Crystal record: Rh2NiSb (I4/mmm)

This crystal was built from Rh2CoSb (I4/mmm) by replacing Co by Ni.

Our DFT code relaxed the cell in r2SCAN, with our DFT code's soft PAW datasets, plane waves to 500 eV, Gaussian smearing of 0.1 eV. That geometry also served for PBEsol+SOC (VASP). A copy was also relaxed with the hybrid HSE06 (our DFT code) and PBEsol (our DFT code).

Computing times, on virtual CPUs of a shared AMD EPYC server
Method | k-points | One run
r2SCAN (our DFT code) | 12×12×12 | 80 s on 1 CPU
PBEsol (our DFT code) | 12×12×12 | 52 s on 1 CPU
PBEsol+SOC (VASP) | 12×12×12 | not given
TASK (VASP) | 12×12×12 | not given
r2SCAN (our DFT code, second run) | 12×12×12 | 46 s on 1 CPU
HSE06 (our DFT code) | 10×10×10 | 36 s on 12 CPUs
HISS (our DFT code) | 10×10×10 | 40 s on 12 CPUs
RPA@PBEsol (VASP) | n/a | not given
PBEsol+DMFT (w2dynamics) | 16×16×16 | not given
One run is the wall time to compute the 4-atom cell from scratch, at fixed geometry with those k-points, plus any analysis of its bands, orbitals and charges, which differs between methods. The RPA's time for a cell covers about twenty starts of its program, on the primitive cell and several k-meshes, which count as one run. DMFT's k-points and times are for primitive cells, which can have fewer atoms, and one run covers its bands and all the iterations of its loop.

r2SCAN tends to overstate a metal's moments. HSE06 tends to make a metal's bands too wide and its moments too large, so a GGA is often nearer to measurement. The density of states is a broadened average over interpolated bands, and can be 20% or more from the value at the Fermi level itself. The spins were started parallel, and another order may lie lower.

The crystal is tetragonal (I4/mmm). Its primitive cell in POSCAR format:
Rh2NiSb
1.0
-2.0164 2.0164 3.545
2.0164 -2.0164 3.545
2.0164 2.0164 -3.545
Ni Rh Sb
1 2 1
Direct
0 0 0
0.75 0.25 0.5
0.25 0.75 0.5
0.5 0.5 0

Property | r2SCAN | HSE06 | PBEsol | PBEsol+SOC
Formation energy (eV/atom) | −0.257 | −0.535 | −0.250 | n/a
Spin moment per atom (μB) | 0.27 | 0.40 | 0.08 | 0.09
Volume per atom (Å³) | 14.41 | 14.45 | 14.14 | n/a
Bulk modulus (GPa) | n/a | n/a | 221 | n/a
Density of states at E_F (states/eV per atom) | 0.89 | 0.25 | 1.17 | 1.19
Shear modulus (GPa) | n/a | n/a | 76 | n/a

It has no band gap in r2SCAN, and the states at the Fermi level are mainly Ni d and Rh d. It has none in HSE06 or HISS either. The machine-learned potential SevenNet-l3i5 disagrees on the shear modulus, giving 46 GPa. Dynamical mean-field theory (PBEsol+DMFT in w2dynamics; U = 8.5 eV and J = 0.93 eV on Ni d; U = 4.5 eV and J = 0.67 eV on Rh d; a static U of 2 eV on Sb p) describes the paramagnet at 600 K. Such results depend on U and J, and some true Mott insulators stay metals. The paramagnet is a Fermi liquid. It has a mass enhancement of 1.9 and no large unscreened d moment.

At 0 K, r2SCAN finds it unstable, with imaginary vibration at the zone centre (down to 148i cm⁻¹), though PBEsol finds no imaginary vibration at the zone centre. The RPA's numerical error is about 5 meV per atom in a crystal with a clear gap and 15 in one without (40 in a magnetic metal), or at times three times that, so it doesn't resolve smaller differences. Its formation energies count from magnetic elements whose own energies can be 0.1 to 0.2 eV per atom off. In RPA@PBEsol (VASP), at the r2SCAN geometry and so with some strain energy, this crystal's formation energy from the elements is −0.281 eV/atom.